Relaxed structures: TeO2

The amount of Li in TeO2 was varied, by putting it in place of one Te atom in cells of 48, 24 and 12 atoms. In each cell the atoms and the lattice relaxed.

TeO2 (P41212), relaxed in SCAN (VASP):
{"group": "P4_12_12", "cell": {"a": 4.821, "c": 7.602}, "sites": [["O", "8b", 0.1396, 0.2575, 0.1869], ["Te", "4a", 0.0246, 0.0246, 0]]}

Li substituting for Te in TeO2 (P41212), 6.25% Li, spin-polarized, relaxed in r2SCAN (our DFT code):
48
Lattice="0.0348 9.69 -0.0726 -9.6989 -0.0345 -0.0167 4.8444 -4.8813 7.4754" pbc="T T T"
Te -9.524 4.881 -0.017
O -3.034 3.636 0.308
O -8.084 8.534 0.335
O -3.024 8.605 0.377
O -8.085 3.51 0.612
O -4.02 6.034 1.088
O -4.244 1.347 1.305
O 0.64 6.114 1.389
Te -2.501 2.515 1.737
Te -2.428 7.42 1.722
Te -7.493 7.516 1.735
Te -7.335 2.486 2.04
O -1.027 3.98 2.209
O -6.09 -0.662 2.274
O -5.888 3.848 2.294
O -1.317 -0.706 2.377
O 0.678 1.02 2.648
O -3.735 -1.869 3.179
O -3.466 3.211 3.275
O 1.134 -1.597 3.377
O 1.508 3.398 3.49
Te -4.901 -0.209 3.662
Te -0.103 4.766 3.675
Te -0.167 -0.154 3.782
Te -4.865 4.665 3.79
O -1.694 6.111 3.866
O -6.422 1.301 4.057
O -6.385 5.935 4.115
O -1.594 1.191 4.19
O -0.867 -1.261 5.137
O -5.517 -1.236 5.108
O -0.762 3.685 5.09
O -5.5 3.572 5.222
O -3.744 5.363 5.342
Te -2.501 -2.732 5.45
Te 2.636 2.372 5.514
O 0.96 0.496 5.565
Te -2.292 2.28 5.595
Te 2.656 -2.639 5.693
O 1.239 5.522 5.95
O -3.478 0.601 6.109
O -1.424 -3.41 6.834
O 3.599 1.572 6.903
O -1.113 1.74 6.969
O 3.71 -3.243 7.072
Li -4.698 4.805 7.059
Te 0.069 0.044 7.275
Te 0.1 -4.782 7.433

Li substituting for Te in TeO2 (P41212), 6.25% Li, spin-polarized, relaxed in PBEsol (our DFT code):
48
Lattice="0.0263 9.6796 -0.0662 -9.6946 -0.0263 -0.0413 4.8657 -4.8767 7.2963" pbc="T T T"
Te -9.57 4.835 -0.041
O -3.054 3.597 0.237
O -8.008 8.441 0.204
O -3.065 8.515 0.303
O -8.134 3.426 0.49
O -4.045 5.974 1.168
O -4.195 1.276 1.327
O 0.689 6.058 1.399
Te -2.456 2.452 1.675
Te -7.423 7.448 1.664
Te -2.409 7.36 1.674
Te -7.32 2.421 1.944
O -5.887 3.857 2.146
O -1.008 3.988 2.113
O -6.031 -0.67 2.159
O -1.243 -0.7 2.2
O 0.732 1.018 2.425
O -3.661 -1.826 3.174
O -3.451 3.204 3.213
O 1.183 -1.577 3.3
O 1.521 3.376 3.423
Te -4.855 -0.149 3.572
Te -0.136 -0.116 3.647
Te -4.85 4.683 3.649
Te -0.059 4.791 3.587
O -1.65 6.144 3.772
O -6.405 1.341 3.904
O -1.548 1.252 4.014
O -6.376 5.995 3.957
O -5.515 -1.183 5.032
O -0.847 -1.196 5.043
O -0.75 3.723 5.035
O -5.508 3.623 5.125
Te -2.517 -2.691 5.343
O -3.741 5.41 5.265
O 0.993 0.549 5.408
Te 2.598 2.414 5.403
Te -2.328 2.32 5.468
Te 2.615 -2.586 5.552
O 1.21 5.53 5.758
O -3.518 0.614 5.871
O -1.399 -3.365 6.748
O 3.569 1.578 6.803
O -1.148 1.709 6.859
Li -4.729 4.804 6.941
O 3.644 -3.211 6.983
Te 0.064 0.001 7.112
Te 0.061 -4.808 7.24

Li substituting for Te in TeO2 (P41212), 6.25% Li, spin-polarized, relaxed in HSE06 (our DFT code):
48
Lattice="0.0275 9.7769 -0.0808 -9.7412 -0.0272 0.0133 4.8463 -4.935 7.4703" pbc="T T T"
Te -9.55 4.969 0.008
O -3.081 3.637 0.309
O -8.172 8.618 0.378
O -3.07 8.68 0.366
O -8.113 3.594 0.637
O -3.982 6.081 1.054
O -4.246 1.345 1.325
O 0.637 6.167 1.388
Te -2.464 7.527 1.718
Te -2.545 2.569 1.751
Te -7.582 7.624 1.777
Te -7.384 2.578 2.054
O -1.058 4.009 2.213
O -6.141 -0.689 2.303
O -5.926 3.879 2.332
O -1.357 -0.708 2.406
O 0.658 1.019 2.722
O -3.764 -1.871 3.164
O -3.503 3.27 3.276
O 1.094 -1.595 3.382
O 1.491 3.437 3.471
Te -4.954 -0.244 3.676
Te -0.142 4.775 3.674
Te -0.203 -0.162 3.797
Te -4.902 4.682 3.832
O -1.7 6.159 3.864
O -6.43 1.303 4.082
O -1.623 1.183 4.223
O -6.392 5.959 4.152
O -5.556 -1.264 5.114
O -0.915 -1.266 5.134
O -0.795 3.705 5.077
O -5.541 3.585 5.236
O -3.779 5.408 5.315
Te -2.49 -2.773 5.438
Te 2.67 2.35 5.492
O 0.914 0.487 5.567
Te -2.297 2.271 5.612
Te 2.691 -2.704 5.691
O 1.229 5.592 5.958
O -3.525 0.646 6.135
O -1.443 -3.456 6.819
O 3.604 1.564 6.889
O -1.14 1.733 6.983
O 3.728 -3.299 7.065
Li -4.703 4.875 7.07
Te 0.064 0.062 7.269
Te 0.113 -4.805 7.437

Li substituting for Te in TeO2 (P41212), 12.5% Li, relaxed in r2SCAN (our DFT code):
24
Lattice="-4.9095 4.9145 -0.2219 4.7904 4.7952 -0.0026 -0.0992 -4.6921 -7.0344" pbc="T T T"
O 1.237 3.545 -7.136
Te -0.133 0.131 -6.97
Li -0.197 4.982 -7.04
O 1.336 -1.346 -6.339
O -1.38 -0.48 -5.697
O 0.479 1.372 -5.691
Te 2.129 2.661 -5.707
Te -2.583 2.579 -5.305
O -4.253 1.271 -5.175
O -1.276 4.25 -5.177
O 1.196 3.597 -4.074
Te -0.158 4.947 -3.778
O -3.324 3.319 -3.652
O 3.351 1.435 -3.245
Te -0.016 0.002 -3.118
O -1.395 1.394 -3.141
O -1.012 3.895 -2.276
O 0.896 5.806 -2.276
Te -2.453 2.448 -1.926
O 1.06 0.747 -1.761
O 4.027 3.73 -1.759
Te 2.517 2.263 -1.741
O -1.526 6.315 -0.539
O -1.63 1.626 -0.372

Li substituting for Te in TeO2 (P41212), 12.5% Li, relaxed in PBEsol (our DFT code):
24
Lattice="-4.917 4.9152 -0.1931 4.8126 4.8108 0.0006 -0.091 -4.7207 -6.926" pbc="T T T"
O 1.295 3.508 -7.053
Li -0.191 4.993 -6.963
Te -0.127 0.115 -6.881
O 1.387 -1.396 -6.333
O -1.349 -0.526 -5.552
O 0.515 1.339 -5.555
Te 2.179 2.622 -5.575
Te -2.548 2.538 -5.221
O -4.241 1.242 -5.111
O -1.253 4.23 -5.111
O 1.223 3.576 -3.949
Te -0.145 4.946 -3.7
O -3.341 3.331 -3.567
O 3.354 1.449 -3.224
Te -0.013 0.006 -3.096
O -1.415 1.403 -3.126
O -1.027 3.896 -2.155
O 0.905 5.826 -2.154
Te -2.459 2.448 -1.852
O 1.039 0.781 -1.711
Te 2.499 2.304 -1.712
O 4.026 3.764 -1.711
O -1.531 6.332 -0.469
O -1.603 1.594 -0.314

Li substituting for Te in TeO2 (P41212), 12.5% Li, relaxed in HSE06 (our DFT code):
24
Lattice="-4.9529 4.9548 -0.229 4.792 4.7939 0.0003 -0.0876 -4.7066 -7.006" pbc="T T T"
O 1.232 3.552 -7.129
Li -0.185 4.967 -6.973
Te -0.144 0.136 -6.943
O 1.33 -1.339 -6.306
O -1.38 -0.491 -5.691
O 0.482 1.372 -5.689
Te 2.105 2.68 -5.698
Te -2.641 2.632 -5.285
O -4.277 1.293 -5.151
O -1.3 4.27 -5.151
O 1.157 3.629 -4.074
Te -0.181 4.967 -3.767
O -3.359 3.352 -3.638
O 3.377 1.405 -3.217
Te -0.028 0.017 -3.091
O -1.405 1.397 -3.12
O -1.054 3.912 -2.282
O 0.871 5.84 -2.283
Te -2.468 2.461 -1.935
O 1.049 0.765 -1.758
O 4.014 3.735 -1.757
Te 2.547 2.235 -1.73
O -1.548 6.332 -0.545
O -1.675 1.668 -0.369

Li substituting for Te in TeO2 (P41212), 25% Li, relaxed in r2SCAN (our DFT code):
{"group": "C2/m", "cell": {"a": 7.773, "b": 6.645, "c": 6.095, "beta": 95.97}, "sites": [["Li", "2a", 0, 0, 0], ["O", "4i", 0.1619, 0.5, 0.0057], ["O", "4i", 0.2467, 0, 0.5412], ["O", "8j", 0.0134, 0.1906, 0.2608], ["Te", "2c", 0, 0, 0.5], ["Te", "4i", 0.0337, 0.5, 0.255]]}

Li substituting for Te in TeO2 (P41212), 25% Li, relaxed in PBEsol (our DFT code):
{"group": "C2/m", "cell": {"a": 7.644, "b": 6.667, "c": 6.139, "beta": 95.03}, "sites": [["Li", "2a", 0, 0, 0], ["O", "4i", 0.1661, 0.5, 0.0075], ["O", "4i", 0.2468, 0.5, 0.4691], ["O", "8j", 0.0099, 0.1902, 0.2586], ["Te", "2c", 0, 0, 0.5], ["Te", "4i", 0.0267, 0.5, 0.2527]]}

Li substituting for Te in TeO2 (P41212), 25% Li, relaxed in LDA (Quantum ESPRESSO):
{"group": "C2/m", "cell": {"a": 7.371, "b": 6.632, "c": 6.14, "beta": 93.06}, "sites": [["Li", "2a", 0, 0, 0], ["O", "4i", 0.1723, 0.5, 0.0078], ["O", "4i", 0.2386, 0.5, 0.4795], ["O", "8j", 0.0082, 0.1897, 0.2563], ["Te", "2c", 0, 0, 0.5], ["Te", "4i", 0.0142, 0.5, 0.2498]]}

Li substituting for Te in TeO2 (P41212), 25% Li, relaxed in SCAN (VASP):
{"group": "C2/m", "cell": {"a": 7.647, "b": 6.643, "c": 6.104, "beta": 95.15}, "sites": [["Li", "2a", 0, 0, 0], ["O", "4i", 0.1648, 0.5, 0.0071], ["O", "4i", 0.2492, 0.5, 0.4643], ["O", "8j", 0.0122, 0.1903, 0.2599], ["Te", "2c", 0, 0, 0.5], ["Te", "4i", 0.0284, 0.5, 0.2539]]}
